Relaxed structures: AgAu3Sn

One point defect at a time was put into AgAu3Sn: Ag vacancy; Sn vacancy; Au-on-Sn antisite. The perfect cell has 30 atoms. Its lattice was held, and the atoms relaxed.

AgAu3Sn (C2/c), relaxed in r2SCAN:
{"group": "C2/c", "cell": {"a": 5.09, "b": 14.611, "c": 5.138, "beta": 100.25}, "sites": [["Ag", "4e", 0, 0.1455, 0.25], ["Au", "4e", 0, 0.0513, 0.75], ["Au", "4e", 0, 0.251, 0.75], ["Au", "4e", 0, 0.449, 0.75], ["Sn", "4e", 0, 0.3524, 0.25]]}

A neutral Ag vacancy in AgAu3Sn (C2/c), 30-atom cell, relaxed in PBEsol:
29
Lattice="-6.5901 0 4.8459 0.9806 -7.3858 4.8444 0.9806 7.3858 4.8444" pbc="T T T"
Au -0.406 0.746 1.202
Au -1.146 -0.753 3.645
Au -3.707 0.797 3.599
Ag -1.122 2.141 3.678
Sn -4.537 2.191 5.944
Ag 0.612 5.232 6.045
Sn -1.929 -5.189 6.056
Au -4.425 -3.702 6.053
Au 0.567 -3.702 6.059
Ag -1.929 -2.13 6.056
Au -4.461 -0.742 6.051
Au 0.603 -0.742 6.062
Au -1.929 0.755 6.056
Au -1.929 3.682 6.056
Sn 0.68 2.191 6.168
Ag -2.735 2.141 8.435
Au -2.684 -3.699 8.466
Sn -5.224 -2.312 8.479
Sn -0.139 -2.162 8.481
Au -2.712 -0.753 8.467
Au -5.224 0.701 8.479
Au -0.15 0.797 8.514
Au -5.224 3.649 8.479
Au -0.193 3.687 8.491
Sn -2.738 5.224 8.476
Ag -3.489 -2.154 10.912
Au -0.948 -0.781 10.901
Au -3.451 0.746 10.91
Au -4.243 -0.627 13.324

A neutral Ag vacancy in AgAu3Sn (C2/c), 30-atom cell, relaxed in r2SCAN (doubtful: this method may have relaxed the cell to another structure than the given one):
29
Lattice="-6.3176 0 4.6593 1.3023 -7.3056 5.1505 1.3023 7.3056 5.1505" pbc="T T T"
Au -0.34 0.778 1.177
Au -3.553 0.797 3.507
Au -0.935 -0.763 3.742
Ag -0.922 2.096 3.74
Au -4.102 -0.727 6.047
Sn -4.149 2.148 5.982
Au -4.074 -3.631 6.062
Sn -1.547 -5.115 6.234
Ag -1.547 -2.092 6.234
Au -1.547 0.771 6.234
Au -1.547 3.644 6.234
Au 0.98 -3.631 6.405
Au 1.007 -0.727 6.42
Ag 1.001 5.185 6.386
Sn 1.055 2.148 6.485
Sn -4.706 -2.272 8.563
Au -4.706 0.656 8.563
Au -4.706 3.563 8.563
Au -2.168 -3.663 8.726
Au -2.159 -0.763 8.725
Ag -2.172 2.096 8.727
Sn -2.193 5.173 8.716
Sn 0.401 -2.132 8.902
Au 0.376 3.643 8.891
Au 0.459 0.797 8.96
Ag -2.793 -2.12 11.231
Au -2.755 0.778 11.29
Au -0.245 -0.767 11.384
Au -3.404 -0.696 13.714

A neutral Sn vacancy in AgAu3Sn (C2/c), 30-atom cell, relaxed in PBEsol:
29
Lattice="-6.5901 0 4.8459 0.9806 -7.3858 4.8444 0.9806 7.3858 4.8444" pbc="T T T"
Au -0.371 0.706 1.222
Au -1.136 -3.662 3.643
Au -1.095 -0.785 3.644
Au -3.683 0.774 3.64
Ag -1.128 2.131 3.638
Au 0.565 -3.676 5.988
Au 0.586 -0.798 5.96
Sn -4.492 2.215 6.049
Sn -1.929 -5.219 6.056
Au -4.422 -3.676 6.124
Ag -1.929 -2.138 6.056
Au -1.929 0.767 6.056
Sn 0.634 2.215 6.064
Au -1.929 3.709 6.056
Ag 0.669 5.215 6.139
Au -4.443 -0.798 6.152
Ag -5.224 -5.145 8.479
Au -2.721 -3.662 8.469
Sn -0.164 -2.163 8.453
Au -2.762 -0.785 8.468
Au -5.224 0.681 8.479
Au -0.175 0.774 8.472
Ag -2.73 2.131 8.474
Au -5.224 3.728 8.479
Sn -2.713 5.222 8.504
Ag -3.546 -2.171 10.818
Au -0.948 -0.795 10.901
Au -3.486 0.706 10.891
Au -4.243 -0.7 13.324

A neutral Sn vacancy in AgAu3Sn (C2/c), 30-atom cell, relaxed in r2SCAN (doubtful: this method may have relaxed the cell to another structure than the given one):
29
Lattice="-6.3176 0 4.6593 1.3023 -7.3056 5.1505 1.3023 7.3056 5.1505" pbc="T T T"
Au -0.271 0.693 1.298
Au -3.481 0.746 3.606
Ag -0.939 2.136 3.735
Au -0.883 -3.647 3.831
Au -0.74 -0.798 3.806
Sn -4.108 2.18 6.036
Sn -1.547 -5.23 6.234
Au -4.039 -3.644 6.175
Ag -1.547 -2.106 6.234
Au 0.985 -0.803 6.181
Au -1.547 0.79 6.234
Au -1.547 3.686 6.234
Au 0.945 -3.644 6.292
Au -4.079 -0.803 6.286
Sn 1.014 2.18 6.431
Ag 1.061 5.137 6.502
Ag -4.706 -5.122 8.563
Au -2.211 -3.647 8.636
Au -4.706 0.83 8.563
Au -4.706 3.731 8.563
Au -2.355 -0.798 8.661
Ag -2.156 2.136 8.732
Sn 0.34 -2.102 8.828
Sn -2.132 5.203 8.79
Au 0.387 0.746 8.861
Ag -2.853 -2.168 11.116
Au -2.823 0.693 11.169
Au -0.245 -0.792 11.384
Au -3.404 -0.722 13.714

A neutral Au-on-Sn antisite in AgAu3Sn (C2/c), 30-atom cell, relaxed in PBEsol:
30
Lattice="-6.5901 0 4.8459 0.9806 -7.3858 4.8444 0.9806 7.3858 4.8444" pbc="T T T"
Au -0.384 0.73 1.211
Au -1.142 -3.683 3.642
Au -1.11 -0.753 3.641
Ag -1.156 2.163 3.628
Au -3.659 0.746 3.651
Au 0.594 -3.691 6.031
Au 0.595 -0.773 6.006
Sn -4.459 2.199 6.049
Sn -1.929 -5.21 6.056
Au -4.452 -3.691 6.082
Ag -1.929 -2.16 6.056
Au -4.452 -0.773 6.107
Au -1.929 0.736 6.056
Sn 0.602 2.199 6.064
Au -1.929 3.706 6.056
Ag 0.623 5.235 6.089
Ag -5.224 -5.201 8.479
Au -2.715 -3.683 8.471
Au -5.224 -2.243 8.479
Sn -0.173 -2.177 8.472
Au -2.747 -0.753 8.471
Au -0.198 0.746 8.462
Au -5.224 0.75 8.479
Ag -2.701 2.163 8.484
Au -5.224 3.715 8.479
Sn -2.704 5.209 8.485
Ag -3.5 -2.151 10.868
Au -0.948 -0.765 10.901
Au -3.473 0.73 10.901
Au -4.243 -0.706 13.324

A neutral Au-on-Sn antisite in AgAu3Sn (C2/c), 30-atom cell, relaxed in r2SCAN (doubtful: this method may have relaxed the cell to another structure than the given one):
30
Lattice="-6.3176 0 4.6593 1.3023 -7.3056 5.1505 1.3023 7.3056 5.1505" pbc="T T T"
Au -0.295 0.72 1.268
Au -3.448 0.712 3.624
Ag -0.94 2.159 3.722
Au -0.907 -3.677 3.8
Au -0.848 -0.743 3.797
Au -4.059 -3.647 6.115
Sn -4.104 2.178 6.057
Sn -1.547 -5.215 6.234
Ag -1.547 -2.13 6.234
Au -4.066 -0.749 6.172
Au -1.547 0.788 6.234
Au -1.547 3.686 6.234
Au 0.972 -0.749 6.295
Au 0.964 -3.647 6.352
Sn 1.01 2.178 6.41
Ag 1.045 5.172 6.49
Ag -4.706 -5.182 8.563
Au -4.706 -2.231 8.563
Au -4.706 0.81 8.563
Au -4.706 3.708 8.563
Au -2.187 -3.677 8.667
Au -2.246 -0.743 8.67
Ag -2.154 2.159 8.745
Sn -2.148 5.165 8.747
Au 0.354 0.712 8.843
Sn 0.356 -2.14 8.87
Ag -2.837 -2.133 11.128
Au -2.799 0.72 11.199
Au -0.245 -0.775 11.384
Au -3.404 -0.736 13.714
